Triclinic YBrClI from first principles

This crystal was built from LaBr2I (P21/m) by making a 2 + 2 superlattice of Br and Cl (010) planes (on the ordered crystal's own axes), then replacing La by Y.

How was it computed?
We optimised the atoms and lattice with plane-wave PBEsol in our DFT code, keeping the symmetry. We then ran the hybrid HSE06 (VASP) and MS1 (VASP) on the result.

Computing times, on virtual CPUs of a shared AMD EPYC server
Method | k-points | One run
PBEsol (our DFT code) | 4×4×3 | 2.5 min on 1 CPU
MS1 (VASP) | 4×4×3 | not given
r2SCAN (VASP) | 4×4×3 | not given
DD-PBE0 (our DFT code) | 2×2×2 | 57 s on 2 CPUs
HSE06 (VASP) | 2×2×2 | not given
One run is the wall time to compute the 16-atom cell from scratch, at fixed geometry with those k-points, plus any analysis of its bands, orbitals and charges, which differs between methods. One run of DD-PBE0 (our DFT code) leaves out the run for its permittivity.

The cell's proportions changed by 35% as it relaxed. Spin-orbit coupling is left out of the properties listed below, though the crystal holds I. The formation energy's elemental references include the Br2 molecule and the I2 molecule. MS1 is a meta-GGA “made simple”, with one fitted parameter. MS1 typically makes a semiconductor's gap 0.6 eV too narrow.

Where are the atoms?
data_YBrClI
_symmetry_space_group_name_H-M 'P-1'
_symmetry_Int_Tables_number 2
_cell_length_a 7.775
_cell_length_b 7.88
_cell_length_c 8.148
_cell_angle_alpha 89.74
_cell_angle_beta 76.62
_cell_angle_gamma 89.86
loop_
_atom_site_label
_atom_site_fract_x
_atom_site_fract_y
_atom_site_fract_z
Cl1 0.0412 0.3756 0.3395
Br1 0.0587 0.8747 0.3214
Cl2 0.3818 0.6225 0.4085
Br2 0.3863 0.1293 0.3888
I1 0.7279 0.3786 0.1062
I2 0.282 0.1269 0.8862
Y1 0.2183 0.3798 0.6216
Y2 0.7792 0.1298 0.3771

What does the calculation predict?
Property | Method and value
Band gap (eV) | PBEsol gives 2.52, HSE06 gives 3.58, MS1 gives 3.07
Formation energy (eV/atom) | PBEsol gives −2.012
Volume per atom (Å³) | PBEsol gives 30.35
Bulk modulus (GPa) | PBEsol gives 13

In PBEsol the gap is nearly direct; the valence edge is mainly I p; the conduction edge is mainly Y d. r2SCAN in the program VASP disagrees on the volume per atom, giving 32.68 Å³. The machine-learned potential PET-OMat-S has no result, as it relaxes the crystal to another structure.

What is known of its stability?
At 0 K, PBEsol finds no imaginary vibration at the zone centre.